Co2Li11 (I-43m)

This crystal was built from Co2Zn11 (I-43m) by replacing Zn by Li.

We optimised the atoms and lattice with plane-wave PBEsol in VASP, keeping the symmetry. We then ran LAK (VASP) on the result. For comparison we relaxed it with the machine-learned potential SevenNet-l3i5.

Computing times, on virtual CPUs of a shared server
Method | k-points | One run
PBEsol (VASP) | 5×5×5 | 3.7 min on 6 CPUs
LAK (VASP) | 5×5×5 | 11 min on 6 CPUs
SevenNet-l3i5 | n/a | 1.7 s on 1 CPU
One run is the wall time to compute the 26-atom cell from scratch, at fixed geometry with those k-points, plus any analysis of its bands, orbitals and charges, which differs between methods.

The density of states is a broadened average over interpolated bands, and can be 20% or more from the value at the Fermi level itself. Bulk Co2Li11 was computed with parallel spins. At its relaxed geometry under PBEsol, one antiparallel start ends about 30 meV per magnetic atom lower, so the moment, gap and stability given are not the ground state's.

data_Co2Li11
_symmetry_space_group_name_H-M 'I-43m'
_symmetry_Int_Tables_number 217
_cell_length_a 9.374
_cell_length_b 9.374
_cell_length_c 9.374
_cell_angle_alpha 90
_cell_angle_beta 90
_cell_angle_gamma 90
loop_
_atom_site_label
_atom_site_fract_x
_atom_site_fract_y
_atom_site_fract_z
Co1 0.1648 0.1648 0.1648
Li1 0 0 0.3462
Li2 0.1003 0.1003 0.8997
Li3 0.1985 0.1985 0.4439

Formation energy (eV/atom): PBEsol gives 0.236, SevenNet-l3i5 gives 0.187
Spin moment per atom (μB): PBEsol gives 0.12, LAK gives 0.22
Volume per atom (Å³): PBEsol gives 15.84, SevenNet-l3i5 gives 16.47
Bulk modulus (GPa): SevenNet-l3i5 gives 23
Density of states within 0.4 eV of E_F (states/eV per atom): PBEsol gives 0.77, LAK gives 0.60

It has no band gap in PBEsol, and the states at the Fermi level are mainly Co d.

At 0 K, SevenNet-l3i5 finds no imaginary vibration at the zone centre. In PBEsol it is unstable against its elements.